Relaxed structures: PbO2

Hydrostatic pressure was applied to PbO2. The atoms and the lattice relaxed at each pressure.

PbO2 (Fm-3m), unstable to distortion according to a learned potential, relaxed in r2SCAN (VASP):
{"group": "Fm-3m", "cell": {"a": 5.33}, "sites": [["O", "8c", 0.25, 0.25, 0.25], ["Pb", "4a", 0, 0, 0]]}

PbO2 (Fm-3m), unstable to distortion according to a learned potential, relaxed in LDA (GPAW):
{"group": "Fm-3m", "cell": {"a": 5.258}, "sites": [["O", "8c", 0.25, 0.25, 0.25], ["Pb", "4a", 0, 0, 0]]}

PbO2 (Fm-3m), unstable to distortion according to a learned potential, relaxed in vdW-DF2 (VASP):
{"group": "Fm-3m", "cell": {"a": 5.55}, "sites": [["O", "8c", 0.25, 0.25, 0.25], ["Pb", "4a", 0, 0, 0]]}

PbO2 (Fm-3m), unstable to distortion according to a learned potential, relaxed in rSCAN (VASP):
{"group": "Fm-3m", "cell": {"a": 5.319}, "sites": [["O", "8c", 0.25, 0.25, 0.25], ["Pb", "4a", 0, 0, 0]]}

PbO2 (Fm-3m), unstable to distortion according to a learned potential, relaxed in HSE06 (VASP):
{"group": "Fm-3m", "cell": {"a": 5.273}, "sites": [["O", "8c", 0.25, 0.25, 0.25], ["Pb", "4a", 0, 0, 0]]}

PbO2 (Fm-3m), at 1.5 GPa, relaxed in r2SCAN (VASP):
{"group": "Fm-3m", "cell": {"a": 5.314}, "sites": [["O", "8c", 0.25, 0.25, 0.25], ["Pb", "4a", 0, 0, 0]]}

PbO2 (Fm-3m), at 1.5 GPa, relaxed in PBEsol (VASP):
{"group": "Fm-3m", "cell": {"a": 5.314}, "sites": [["O", "8c", 0.25, 0.25, 0.25], ["Pb", "4a", 0, 0, 0]]}

PbO2 (Fm-3m), at 1.5 GPa, relaxed in LDA (GPAW):
{"group": "Fm-3m", "cell": {"a": 5.243}, "sites": [["O", "8c", 0.25, 0.25, 0.25], ["Pb", "4a", 0, 0, 0]]}

PbO2 (Fm-3m), at 1.5 GPa, relaxed in vdW-DF2 (VASP):
{"group": "Fm-3m", "cell": {"a": 5.524}, "sites": [["O", "8c", 0.25, 0.25, 0.25], ["Pb", "4a", 0, 0, 0]]}

PbO2 (Fm-3m), at 1.5 GPa, relaxed in rSCAN (VASP):
{"group": "Fm-3m", "cell": {"a": 5.303}, "sites": [["O", "8c", 0.25, 0.25, 0.25], ["Pb", "4a", 0, 0, 0]]}

PbO2 (Fm-3m), at 1.5 GPa, relaxed in HSE06 (VASP):
{"group": "Fm-3m", "cell": {"a": 5.259}, "sites": [["O", "8c", 0.25, 0.25, 0.25], ["Pb", "4a", 0, 0, 0]]}

PbO2 (Fm-3m), at 3 GPa, relaxed in r2SCAN (VASP):
{"group": "Fm-3m", "cell": {"a": 5.299}, "sites": [["O", "8c", 0.25, 0.25, 0.25], ["Pb", "4a", 0, 0, 0]]}

PbO2 (Fm-3m), at 3 GPa, relaxed in PBEsol (VASP):
{"group": "Fm-3m", "cell": {"a": 5.298}, "sites": [["O", "8c", 0.25, 0.25, 0.25], ["Pb", "4a", 0, 0, 0]]}

PbO2 (Fm-3m), at 3 GPa, relaxed in LDA (GPAW):
{"group": "Fm-3m", "cell": {"a": 5.229}, "sites": [["O", "8c", 0.25, 0.25, 0.25], ["Pb", "4a", 0, 0, 0]]}

PbO2 (Fm-3m), at 3 GPa, relaxed in vdW-DF2 (VASP):
{"group": "Fm-3m", "cell": {"a": 5.501}, "sites": [["O", "8c", 0.25, 0.25, 0.25], ["Pb", "4a", 0, 0, 0]]}

PbO2 (Fm-3m), at 3 GPa, relaxed in rSCAN (VASP):
{"group": "Fm-3m", "cell": {"a": 5.288}, "sites": [["O", "8c", 0.25, 0.25, 0.25], ["Pb", "4a", 0, 0, 0]]}

PbO2 (Fm-3m), at 3 GPa, relaxed in HSE06 (VASP):
{"group": "Fm-3m", "cell": {"a": 5.245}, "sites": [["O", "8c", 0.25, 0.25, 0.25], ["Pb", "4a", 0, 0, 0]]}

PbO2 (Fm-3m), at 4.5 GPa, relaxed in r2SCAN (VASP):
{"group": "Fm-3m", "cell": {"a": 5.284}, "sites": [["O", "8c", 0.25, 0.25, 0.25], ["Pb", "4a", 0, 0, 0]]}

PbO2 (Fm-3m), at 4.5 GPa, relaxed in PBEsol (VASP):
{"group": "Fm-3m", "cell": {"a": 5.283}, "sites": [["O", "8c", 0.25, 0.25, 0.25], ["Pb", "4a", 0, 0, 0]]}

PbO2 (Fm-3m), at 4.5 GPa, relaxed in LDA (GPAW):
{"group": "Fm-3m", "cell": {"a": 5.215}, "sites": [["O", "8c", 0.25, 0.25, 0.25], ["Pb", "4a", 0, 0, 0]]}

PbO2 (Fm-3m), at 4.5 GPa, relaxed in vdW-DF2 (VASP):
{"group": "Fm-3m", "cell": {"a": 5.479}, "sites": [["O", "8c", 0.25, 0.25, 0.25], ["Pb", "4a", 0, 0, 0]]}

PbO2 (Fm-3m), at 4.5 GPa, relaxed in rSCAN (VASP):
{"group": "Fm-3m", "cell": {"a": 5.274}, "sites": [["O", "8c", 0.25, 0.25, 0.25], ["Pb", "4a", 0, 0, 0]]}

PbO2 (Fm-3m), at 4.5 GPa, relaxed in HSE06 (VASP):
{"group": "Fm-3m", "cell": {"a": 5.232}, "sites": [["O", "8c", 0.25, 0.25, 0.25], ["Pb", "4a", 0, 0, 0]]}
